Relaxed structures: Pb2SSe

One point defect at a time was put into Pb2SSe: Se-on-S antisite; Pb-on-Se antisite. The perfect cell has 28 atoms. Its lattice was held, and the atoms relaxed.

A neutral Se-on-S antisite in Pb2SSe (R-3m), 28-atom cell, relaxed in PBE (Quantum ESPRESSO):
{"group": "R-3", "cell": {"a": 11.426, "c": 21.16}, "sites": [["Pb", "6c", 0, 0, 0.247], ["Pb", "18f", 0.0468, 0.2374, 0.9134], ["Pb", "18f", 0.0491, 0.2433, 0.4187], ["S", "18f", 0.0462, 0.2369, 0.1665], ["Se", "3a", 0, 0, 0], ["Se", "3b", 0, 0, 0.5], ["Se", "18f", 0.0498, 0.2378, 0.666]]}
